Computed properties of HfPdZn2 (F-43m)

The starting structure is a calculated one from the Open Quantum Materials Database.

VASP relaxed the cell in r2SCAN, with PBE PAW potentials (Zn, Pd, Hf_pv), a 450 eV cutoff, Gaussian smearing of 0.1 eV. A copy was also relaxed with the machine-learned potential SevenNet-0.

Computing times, on virtual CPUs of a shared Intel Xeon server
Method | k-points | One run
r2SCAN (VASP) | 10×10×10 | not given
r2SCAN (GPAW) | 10×10×10 | 17 min on 2 CPUs
MS-PBEl (VASP) | 10×10×10 | not given
r2SCAN+rVV10 (VASP) | 10×10×10 | not given
SevenNet-0 | n/a | under 1 s on 1 CPU
One run is the wall time to compute the 4-atom cell from scratch, at fixed geometry with those k-points, plus any analysis of its bands, orbitals and charges, which differs between methods.

The Fermi velocity is from interpolated bands, which at times puts it 10 to 20% too low. The density of states is a broadened average over interpolated bands, and can be 20% or more from the value at the Fermi level itself.

The crystal is cubic, F-43m (No. 216), with a = 6.315 Å. Its sites are Zn 4b (0, 0, 1/2), 4d (1/4, 1/4, 3/4); Pd 4c (1/4, 1/4, 1/4); Hf 4a (0, 0, 0).

Formation energy (eV/atom): r2SCAN gives −0.442, SevenNet-0 gives −0.429
Volume per atom (Å³): r2SCAN gives 15.74, SevenNet-0 gives 16.35
Density of states at E_F (states/eV per atom): r2SCAN gives 0.38
Mean Fermi velocity (10⁵ m/s): r2SCAN gives 5.2

It has no band gap in r2SCAN.

At 0 K, SevenNet-0 finds almost no stiffness against one strain.